NbZrSnS6 (P3m1)

NbZrSnS6 was modelled from HfZrTiO6 (P3m1; itself made from ZrO2 by substitution) by replacing Ti by Sn, then replacing O by S, then replacing Hf by Nb.

VASP relaxed the cell in PBE, with PBE PAW potentials (S, Zr_sv, Nb_sv, Sn_d), a 500 eV cutoff, Gaussian smearing of 0.1 eV.

Computing times, on virtual CPUs of a shared server
Method | k-points | One run
PBE (VASP) | 9×9×3 | 4.2 min on 1 CPU
SCAN (VASP) | 9×9×3 | 6.3 min on 1 CPU
One run is the wall time to compute the 9-atom cell from scratch, at fixed geometry with those k-points, plus any analysis of its bands, orbitals and charges, which differs between methods.

A machine-learned potential finds that this structure, once disturbed, distorts and gains at least 80 meV per atom. The density of states is a broadened average over interpolated bands, and can be 20% or more from the value at the Fermi level itself. The formation energy's elemental references include the S8 molecule.

The crystal is trigonal, P3m1 (No. 156), with a = 4.478 Å, c = 11.118 Å. Its sites are S 1c (2/3, 1/3, 0.8708), 1a (0, 0, 0.6675), 1b (1/3, 2/3, 0.6049), 1c (2/3, 1/3, 0.4279), 1a (0, 0, 0.2854), 1b (1/3, 2/3, 0.1107); Sn 1a (0, 0, 0.0246); Zr 1b (1/3, 2/3, 0.3419); Nb 1c (2/3, 1/3, 0.6663).

Property | PBE
Formation energy (eV/atom) | −0.729
Volume per atom (Å³) | 21.46
Density of states at E_F (states/eV per atom) | 0.25

It has no band gap in PBE, and the states at the Fermi level are mainly S p. The machine-learned potential PET-MAD-S 1.6 has no result, as its cell changes shape by over a third as it relaxes.